Relaxed structures: Ga3AlN4

A uniaxial stress strained Ga3AlN4 along [11-20]. Positive strain is tensile. Indices refer to the conventional cell of the ordered crystal (R3m). On the cubic axes of the simpler crystal in which Al and Ga aren't told apart, [11-20] is of the type <110>. The atoms and the rest of the lattice relaxed, so that the only stress is the imposed one.

Ga3AlN4 (R3m), relaxed in r2SCAN+rVV10:
{"group": "R3m", "cell": {"a": 3.152, "c": 30.89}, "sites": [["Al", "3a", 0, 0, 0.25], ["Ga", "3a", 0, 0, 0.5008], ["Ga", "3a", 0, 0, 0.7501], ["Ga", "3a", 0, 0, 0.9991], ["N", "3a", 0, 0, 0.1891], ["N", "3a", 0, 0, 0.4379], ["N", "3a", 0, 0, 0.6872], ["N", "3a", 0, 0, 0.9358]]}

Ga3AlN4 (R3m), relaxed in HSEsol+SOC:
{"group": "R3m", "cell": {"a": 3.137, "c": 30.736}, "sites": [["Al", "3a", 0, 0, 0.25], ["Ga", "3a", 0, 0, 0.5008], ["Ga", "3a", 0, 0, 0.7501], ["Ga", "3a", 0, 0, 0.9992], ["N", "3a", 0, 0, 0.189], ["N", "3a", 0, 0, 0.4379], ["N", "3a", 0, 0, 0.6872], ["N", "3a", 0, 0, 0.9359]]}

Ga3AlN4 (R3m), -1.6% uniaxial strain along [11-20], relaxed in HSE06:
{"group": "Cm", "cell": {"a": 5.5, "b": 3.107, "c": 10.478, "beta": 99.5}, "sites": [["Al", "2a", 0.2494, 0, 0.7497], ["Ga", "2a", 0.2492, 0.5, 0.2499], ["Ga", "2a", 0.4983, 0.5, 0.9969], ["Ga", "2a", 0.4999, 0, 0.5024], ["N", "2a", 0.1881, 0.5, 0.0617], ["N", "2a", 0.1897, 0, 0.5676], ["N", "2a", 0.4366, 0.5, 0.8075], ["N", "2a", 0.4388, 0, 0.3142]]}

Ga3AlN4 (R3m), -1.6% uniaxial strain along [11-20], relaxed in PBEsol:
{"group": "Cm", "cell": {"a": 5.504, "b": 3.109, "c": 10.484, "beta": 99.5}, "sites": [["Al", "2a", 0.2494, 0, 0.75], ["Ga", "2a", 0.2492, 0.5, 0.2499], ["Ga", "2a", 0.4984, 0.5, 0.997], ["Ga", "2a", 0.4997, 0, 0.5021], ["N", "2a", 0.1882, 0.5, 0.0618], ["N", "2a", 0.1897, 0, 0.5674], ["N", "2a", 0.4367, 0.5, 0.8077], ["N", "2a", 0.4388, 0, 0.3141]]}

Ga3AlN4 (R3m), -1.6% uniaxial strain along [11-20], relaxed in r2SCAN:
{"group": "Cm", "cell": {"a": 5.501, "b": 3.107, "c": 10.481, "beta": 99.5}, "sites": [["Al", "2a", 0.2495, 0, 0.7499], ["Ga", "2a", 0.2492, 0.5, 0.2499], ["Ga", "2a", 0.4983, 0.5, 0.9969], ["Ga", "2a", 0.4998, 0, 0.5022], ["N", "2a", 0.1881, 0.5, 0.0617], ["N", "2a", 0.1898, 0, 0.5677], ["N", "2a", 0.4366, 0.5, 0.8075], ["N", "2a", 0.4388, 0, 0.3142]]}

Ga3AlN4 (R3m), -1.6% uniaxial strain along [11-20], relaxed in r2SCAN+rVV10:
{"group": "Cm", "cell": {"a": 5.491, "b": 3.102, "c": 10.461, "beta": 99.49}, "sites": [["Al", "2a", 0.2495, 0, 0.7499], ["Ga", "2a", 0.2492, 0.5, 0.2499], ["Ga", "2a", 0.4983, 0.5, 0.997], ["Ga", "2a", 0.4998, 0, 0.5021], ["N", "2a", 0.1881, 0.5, 0.0618], ["N", "2a", 0.1898, 0, 0.5677], ["N", "2a", 0.4366, 0.5, 0.8075], ["N", "2a", 0.4388, 0, 0.3141]]}

Ga3AlN4 (R3m), -0.8% uniaxial strain along [11-20], relaxed in HSE06:
{"group": "Cm", "cell": {"a": 5.484, "b": 3.132, "c": 10.475, "beta": 99.76}, "sites": [["Al", "2a", 0.2497, 0, 0.7498], ["Ga", "2a", 0.0004, 0.5, 0.5025], ["Ga", "2a", 0.2496, 0.5, 0.2501], ["Ga", "2a", 0.4987, 0.5, 0.9971], ["N", "2a", 0.1876, 0.5, 0.0616], ["N", "2a", 0.1894, 0, 0.5675], ["N", "2a", 0.4362, 0.5, 0.8074], ["N", "2a", 0.4384, 0, 0.3141]]}

Ga3AlN4 (R3m), -0.8% uniaxial strain along [11-20], relaxed in PBEsol:
{"group": "Cm", "cell": {"a": 5.489, "b": 3.134, "c": 10.481, "beta": 99.76}, "sites": [["Al", "2a", 0.2497, 0, 0.7501], ["Ga", "2a", 0.0003, 0.5, 0.5023], ["Ga", "2a", 0.2496, 0.5, 0.25], ["Ga", "2a", 0.4987, 0.5, 0.9972], ["N", "2a", 0.1877, 0.5, 0.0617], ["N", "2a", 0.1893, 0, 0.5673], ["N", "2a", 0.4363, 0.5, 0.8076], ["N", "2a", 0.4384, 0, 0.314]]}

Ga3AlN4 (R3m), -0.8% uniaxial strain along [11-20], relaxed in r2SCAN:
{"group": "Cm", "cell": {"a": 5.485, "b": 3.133, "c": 10.478, "beta": 99.76}, "sites": [["Al", "2a", 0.2498, 0, 0.75], ["Ga", "2a", 0.0003, 0.5, 0.5023], ["Ga", "2a", 0.2496, 0.5, 0.25], ["Ga", "2a", 0.4987, 0.5, 0.9971], ["N", "2a", 0.1876, 0.5, 0.0616], ["N", "2a", 0.1894, 0, 0.5676], ["N", "2a", 0.4362, 0.5, 0.8074], ["N", "2a", 0.4384, 0, 0.314]]}

Ga3AlN4 (R3m), -0.8% uniaxial strain along [11-20], relaxed in r2SCAN+rVV10:
{"group": "Cm", "cell": {"a": 5.475, "b": 3.127, "c": 10.459, "beta": 99.75}, "sites": [["Al", "2a", 0.2498, 0, 0.75], ["Ga", "2a", 0.0003, 0.5, 0.5023], ["Ga", "2a", 0.2496, 0.5, 0.25], ["Ga", "2a", 0.4987, 0.5, 0.9971], ["N", "2a", 0.1876, 0.5, 0.0617], ["N", "2a", 0.1894, 0, 0.5675], ["N", "2a", 0.4362, 0.5, 0.8074], ["N", "2a", 0.4384, 0, 0.314]]}

Ga3AlN4 (R3m), +0.8% uniaxial strain along [11-20], relaxed in HSE06:
{"group": "Cm", "cell": {"a": 5.453, "b": 3.183, "c": 10.47, "beta": 100.3}, "sites": [["Al", "2a", 0.2497, 0.5, 0.25], ["Ga", "2a", 0.0006, 0, 0.0026], ["Ga", "2a", 0.2495, 0, 0.7496], ["Ga", "2a", 0.4986, 0, 0.4972], ["N", "2a", 0.0624, 0.5, 0.6862], ["N", "2a", 0.0646, 0, 0.1928], ["N", "2a", 0.3112, 0.5, 0.4328], ["N", "2a", 0.3133, 0, 0.9387]]}

Ga3AlN4 (R3m), +0.8% uniaxial strain along [11-20], relaxed in PBEsol:
{"group": "Cm", "cell": {"a": 5.457, "b": 3.185, "c": 10.476, "beta": 100.3}, "sites": [["Al", "2a", 0.2496, 0.5, 0.2497], ["Ga", "2a", 0.0006, 0, 0.0025], ["Ga", "2a", 0.2495, 0, 0.7496], ["Ga", "2a", 0.4987, 0, 0.4975], ["N", "2a", 0.0625, 0.5, 0.6863], ["N", "2a", 0.0646, 0, 0.1927], ["N", "2a", 0.3113, 0.5, 0.433], ["N", "2a", 0.3133, 0, 0.9386]]}

Ga3AlN4 (R3m), +0.8% uniaxial strain along [11-20], relaxed in r2SCAN:
{"group": "Cm", "cell": {"a": 5.454, "b": 3.183, "c": 10.473, "beta": 100.29}, "sites": [["Al", "2a", 0.2497, 0.5, 0.2498], ["Ga", "2a", 0.0006, 0, 0.0026], ["Ga", "2a", 0.2495, 0, 0.7497], ["Ga", "2a", 0.4987, 0, 0.4974], ["N", "2a", 0.0624, 0.5, 0.6863], ["N", "2a", 0.0646, 0, 0.1929], ["N", "2a", 0.3112, 0.5, 0.4327], ["N", "2a", 0.3133, 0, 0.9386]]}

Ga3AlN4 (R3m), +0.8% uniaxial strain along [11-20], relaxed in r2SCAN+rVV10:
{"group": "Cm", "cell": {"a": 5.444, "b": 3.177, "c": 10.454, "beta": 100.3}, "sites": [["Al", "2a", 0.2497, 0.5, 0.2498], ["Ga", "2a", 0.0005, 0, 0.0026], ["Ga", "2a", 0.2495, 0, 0.7497], ["Ga", "2a", 0.4987, 0, 0.4975], ["N", "2a", 0.0625, 0.5, 0.6863], ["N", "2a", 0.0646, 0, 0.1928], ["N", "2a", 0.3112, 0.5, 0.4328], ["N", "2a", 0.3133, 0, 0.9386]]}

Ga3AlN4 (R3m), +1.6% uniaxial strain along [11-20], relaxed in HSE06:
{"group": "Cm", "cell": {"a": 5.437, "b": 3.208, "c": 10.468, "beta": 100.57}, "sites": [["Al", "2a", 0.2495, 0.5, 0.2499], ["Ga", "2a", 0.0003, 0, 0.0025], ["Ga", "2a", 0.2491, 0, 0.7495], ["Ga", "2a", 0.4981, 0, 0.4971], ["N", "2a", 0.0628, 0.5, 0.6863], ["N", "2a", 0.065, 0, 0.1929], ["N", "2a", 0.3115, 0.5, 0.433], ["N", "2a", 0.3138, 0, 0.9388]]}

Ga3AlN4 (R3m), +1.6% uniaxial strain along [11-20], relaxed in PBEsol:
{"group": "Cm", "cell": {"a": 5.44, "b": 3.21, "c": 10.473, "beta": 100.58}, "sites": [["Al", "2a", 0.2507, 0, 0.7504], ["Ga", "2a", 0.0018, 0.5, 0.5027], ["Ga", "2a", 0.2509, 0.5, 0.2505], ["Ga", "2a", 0.4998, 0.5, 0.9976], ["N", "2a", 0.1862, 0.5, 0.0613], ["N", "2a", 0.1885, 0, 0.5668], ["N", "2a", 0.435, 0.5, 0.8072], ["N", "2a", 0.4371, 0, 0.3135]]}

Ga3AlN4 (R3m), +1.6% uniaxial strain along [11-20], relaxed in r2SCAN:
{"group": "Cm", "cell": {"a": 5.438, "b": 3.208, "c": 10.471, "beta": 100.57}, "sites": [["Al", "2a", 0.2494, 0.5, 0.2497], ["Ga", "2a", 0.0002, 0, 0.0025], ["Ga", "2a", 0.2491, 0, 0.7495], ["Ga", "2a", 0.4982, 0, 0.4973], ["N", "2a", 0.0628, 0.5, 0.6864], ["N", "2a", 0.065, 0, 0.193], ["N", "2a", 0.3114, 0.5, 0.4329], ["N", "2a", 0.3137, 0, 0.9388]]}

Ga3AlN4 (R3m), +1.6% uniaxial strain along [11-20], relaxed in r2SCAN+rVV10:
{"group": "Cm", "cell": {"a": 5.427, "b": 3.203, "c": 10.452, "beta": 100.58}, "sites": [["Al", "2a", 0.2494, 0.5, 0.2497], ["Ga", "2a", 0.0002, 0, 0.0024], ["Ga", "2a", 0.2491, 0, 0.7495], ["Ga", "2a", 0.4982, 0, 0.4973], ["N", "2a", 0.0629, 0.5, 0.6864], ["N", "2a", 0.065, 0, 0.1929], ["N", "2a", 0.3115, 0.5, 0.433], ["N", "2a", 0.3138, 0, 0.9387]]}

Ga3AlN4 (R3m), +1.6% uniaxial strain along [11-20], relaxed in HSEsol+SOC:
{"group": "Cm", "cell": {"a": 5.401, "b": 3.188, "c": 10.4, "beta": 100.59}, "sites": [["Al", "2a", 0.2494, 0.5, 0.2498], ["Ga", "2a", 0.0002, 0, 0.0022], ["Ga", "2a", 0.2491, 0, 0.7495], ["Ga", "2a", 0.4982, 0, 0.4974], ["N", "2a", 0.0629, 0.5, 0.6865], ["N", "2a", 0.0649, 0, 0.1926], ["N", "2a", 0.3116, 0.5, 0.4334], ["N", "2a", 0.3138, 0, 0.9387]]}

Ga3AlN4 (R3m), +1.6% uniaxial strain along [11-20], other dimensions held, relaxed in HSE06:
{"group": "Cm", "cell": {"a": 5.469, "b": 3.208, "c": 10.472, "beta": 100.02}, "sites": [["Al", "2a", 0.2504, 0, 0.7501], ["Ga", "2a", 0.002, 0.5, 0.5029], ["Ga", "2a", 0.251, 0.5, 0.2505], ["Ga", "2a", 0.4998, 0.5, 0.9976], ["N", "2a", 0.1862, 0.5, 0.0612], ["N", "2a", 0.1885, 0, 0.567], ["N", "2a", 0.4348, 0.5, 0.8071], ["N", "2a", 0.4372, 0, 0.3137]]}

Ga3AlN4 (R3m), +1.6% uniaxial strain along [11-20], other dimensions held, relaxed in PBEsol:
{"group": "Cm", "cell": {"a": 5.473, "b": 3.21, "c": 10.478, "beta": 100.03}, "sites": [["Al", "2a", 0.2505, 0, 0.7504], ["Ga", "2a", 0.0019, 0.5, 0.5027], ["Ga", "2a", 0.2511, 0.5, 0.2505], ["Ga", "2a", 0.4999, 0.5, 0.9977], ["N", "2a", 0.1862, 0.5, 0.0613], ["N", "2a", 0.1884, 0, 0.5668], ["N", "2a", 0.4348, 0.5, 0.8072], ["N", "2a", 0.4371, 0, 0.3135]]}

Ga3AlN4 (R3m), +1.6% uniaxial strain along [11-20], other dimensions held, relaxed in r2SCAN:
{"group": "Cm", "cell": {"a": 5.47, "b": 3.208, "c": 10.476, "beta": 100.02}, "sites": [["Al", "2a", 0.2504, 0, 0.7503], ["Ga", "2a", 0.0019, 0.5, 0.5027], ["Ga", "2a", 0.251, 0.5, 0.2505], ["Ga", "2a", 0.4998, 0.5, 0.9976], ["N", "2a", 0.1862, 0.5, 0.0612], ["N", "2a", 0.1885, 0, 0.5671], ["N", "2a", 0.4348, 0.5, 0.807], ["N", "2a", 0.4372, 0, 0.3136]]}

Ga3AlN4 (R3m), +1.6% uniaxial strain along [11-20], other dimensions held, relaxed in r2SCAN+rVV10:
{"group": "Cm", "cell": {"a": 5.46, "b": 3.203, "c": 10.456, "beta": 100.02}, "sites": [["Al", "2a", 0.2505, 0, 0.7503], ["Ga", "2a", 0.0019, 0.5, 0.5027], ["Ga", "2a", 0.2511, 0.5, 0.2505], ["Ga", "2a", 0.4999, 0.5, 0.9976], ["N", "2a", 0.1862, 0.5, 0.0613], ["N", "2a", 0.1885, 0, 0.567], ["N", "2a", 0.4348, 0.5, 0.8071], ["N", "2a", 0.4371, 0, 0.3135]]}
